Relaxed structures: HfTiFe4

In HfTiFe4, every Hf atom was replaced by Sc, Zr or Ta. Each began in the structure of HfTiFe4, and the atoms and the lattice relaxed within its symmetry.

HfTiFe4 (F-43m), spin-polarized, relaxed in r2SCAN (our DFT code) (doubtful):
{"group": "F-43m", "cell": {"a": 6.935}, "sites": [["Fe", "16e", 0.1248, 0.1248, 0.6248], ["Hf", "4a", 0, 0, 0], ["Ti", "4c", 0.25, 0.25, 0.25]]}

HfTiFe4 (F-43m), spin-polarized, relaxed in AM05 (VASP) (doubtful):
{"group": "F-43m", "cell": {"a": 6.76}, "sites": [["Fe", "16e", 0.1247, 0.1247, 0.6247], ["Hf", "4a", 0, 0, 0], ["Ti", "4c", 0.25, 0.25, 0.25]]}

HfTiFe4 (F-43m), spin-polarized, relaxed in GAM (VASP) (doubtful):
{"group": "F-43m", "cell": {"a": 7.004}, "sites": [["Fe", "16e", 0.1249, 0.1249, 0.6249], ["Hf", "4a", 0, 0, 0], ["Ti", "4c", 0.25, 0.25, 0.25]]}

HfTiFe4 (F-43m), spin-polarized, relaxed in r2SCAN+rVV10 (our DFT code) (doubtful):
{"group": "F-43m", "cell": {"a": 6.909}, "sites": [["Fe", "16e", 0.1248, 0.1248, 0.6248], ["Hf", "4a", 0, 0, 0], ["Ti", "4c", 0.25, 0.25, 0.25]]}

ScTiFe4 (F-43m), spin-polarized, relaxed in AM05 (VASP) (doubtful):
{"group": "F-43m", "cell": {"a": 6.75}, "sites": [["Fe", "16e", 0.1247, 0.1247, 0.6247], ["Sc", "4a", 0, 0, 0], ["Ti", "4c", 0.25, 0.25, 0.25]]}

ZrTiFe4 (F-43m), spin-polarized, relaxed in PBEsol (our DFT code) (doubtful):
{"group": "F-43m", "cell": {"a": 6.792}, "sites": [["Fe", "16e", 0.1245, 0.1245, 0.6245], ["Ti", "4c", 0.25, 0.25, 0.25], ["Zr", "4a", 0, 0, 0]]}

ZrTiFe4 (F-43m), spin-polarized, relaxed in AM05 (VASP) (doubtful):
{"group": "F-43m", "cell": {"a": 6.787}, "sites": [["Fe", "16e", 0.1245, 0.1245, 0.6245], ["Ti", "4c", 0.25, 0.25, 0.25], ["Zr", "4a", 0, 0, 0]]}

ZrTiFe4 (F-43m), spin-polarized, relaxed in r2SCAN+rVV10 (our DFT code) (doubtful):
{"group": "F-43m", "cell": {"a": 6.947}, "sites": [["Fe", "16e", 0.1247, 0.1247, 0.6247], ["Ti", "4c", 0.25, 0.25, 0.25], ["Zr", "4a", 0, 0, 0]]}

TaTiFe4 (F-43m), spin-polarized, relaxed in PBEsol (our DFT code):
{"group": "F-43m", "cell": {"a": 6.656}, "sites": [["Fe", "16e", 0.1247, 0.1247, 0.6247], ["Ta", "4a", 0, 0, 0], ["Ti", "4c", 0.25, 0.25, 0.25]]}

TaTiFe4 (F-43m), spin-polarized, relaxed in AM05 (VASP):
{"group": "F-43m", "cell": {"a": 6.658}, "sites": [["Fe", "16e", 0.1248, 0.1248, 0.6248], ["Ta", "4a", 0, 0, 0], ["Ti", "4c", 0.25, 0.25, 0.25]]}

TaTiFe4 (F-43m), spin-polarized, relaxed in GAM (VASP) (doubtful):
{"group": "F-43m", "cell": {"a": 6.882}, "sites": [["Fe", "16e", 0.125, 0.125, 0.625], ["Ta", "4a", 0, 0, 0], ["Ti", "4c", 0.25, 0.25, 0.25]]}

TaTiFe4 (F-43m), spin-polarized, relaxed in r2SCAN+rVV10 (our DFT code) (doubtful):
{"group": "F-43m", "cell": {"a": 6.805}, "sites": [["Fe", "16e", 0.1249, 0.1249, 0.6249], ["Ta", "4a", 0, 0, 0], ["Ti", "4c", 0.25, 0.25, 0.25]]}

TaTiFe4 (F-43m), held on the lattice of HfTiFe4, spin-polarized, relaxed in r2SCAN (our DFT code) (doubtful):
{"group": "F-43m", "cell": {"a": 6.935}, "sites": [["Fe", "16e", 0.1249, 0.1249, 0.6249], ["Ta", "4a", 0, 0, 0], ["Ti", "4c", 0.25, 0.25, 0.25]]}

TaTiFe4 (F-43m), held on the lattice of HfTiFe4, spin-polarized, relaxed in PBEsol (our DFT code):
{"group": "F-43m", "cell": {"a": 6.77}, "sites": [["Fe", "16e", 0.1249, 0.1249, 0.6249], ["Ta", "4a", 0, 0, 0], ["Ti", "4c", 0.25, 0.25, 0.25]]}

TaTiFe4 (F-43m), held on the lattice of HfTiFe4, spin-polarized, relaxed in AM05 (VASP):
{"group": "F-43m", "cell": {"a": 6.76}, "sites": [["Fe", "16e", 0.1249, 0.1249, 0.6249], ["Ta", "4a", 0, 0, 0], ["Ti", "4c", 0.25, 0.25, 0.25]]}

TaTiFe4 (F-43m), held on the lattice of HfTiFe4, spin-polarized, relaxed in r2SCAN+rVV10 (our DFT code) (doubtful):
{"group": "F-43m", "cell": {"a": 6.909}, "sites": [["Fe", "16e", 0.1249, 0.1249, 0.6249], ["Ta", "4a", 0, 0, 0], ["Ti", "4c", 0.25, 0.25, 0.25]]}
